Computed properties of Ca2PBr (R-3m)

This crystal was derived from Ca2PI (R-3m) by replacing I by Br.

We optimised the atoms and lattice with plane-wave PBEsol in VASP, keeping the symmetry. We then ran the hybrid HSE06@PBE (GPAW) on the result. For comparison we relaxed it with the machine-learned potential PET-OMat-S.

Computing times, on virtual CPUs of a shared Intel Xeon server
Method | k-points | One run
PBEsol (VASP) | 8×8×8 | not given
SCAN (GPAW) | 8×8×8 | 8.3 min on 2 CPUs
HSE06@PBE (GPAW) | 5×5×5 | 6.9 min on 2 CPUs
PET-OMat-S | n/a | under 1 s on 1 CPU
One run is the wall time to compute the 4-atom cell from scratch, at fixed geometry with those k-points, plus any analysis of its bands, orbitals and charges, which differs between methods.

The formation energy's elemental references include the Br2 molecule and orthorhombic P. For the thermal conductivity, force constants were fitted to randomly displaced supercells, with k-meshes of their own, for the phonons' Boltzmann equation with three-phonon, four-phonon and isotope scattering. The crystal is perfect, ordered and at its 0 K volume, and conduction by electrons is left out. With PBEsol, half of 51 measured crystals came within a fifth and nine in ten within a factor of 1.7, not counting the softest and most anharmonic, for which no value is given. Heat that tunnels between modes is added, by Wigner's formula. A learned potential lacks long-range dipole forces, and is typically 10 to 25% from DFT.

Method | Band gap (eV) | Formation energy (eV/atom) | Volume per atom (Å³) | Mean lattice thermal conductivity at 300 K (W/(m K))
PBEsol | 1.42 | −1.637 | 26.22 | 2.22
HSE06@PBE | 2.39 | n/a | n/a | n/a
PET-OMat-S | n/a | −1.626 | 27.54 | 2.13

In PBEsol the gap is indirect; the valence edge is mainly P p and Ca d; the conduction edge is mainly Ca d.

At 0 K, PBEsol finds no imaginary vibration at the zone centre.

{"space_group": "R-3m (No. 166, hexagonal axes)", "abc_angstrom": [4.179, 4.179, 20.801], "angles": [90, 90, 120], "sites": [["P", "3b", 0, 0, 0.5], ["Ca", "6c", 0, 0, 0.2352], ["Br", "3a", 0, 0, 0]]}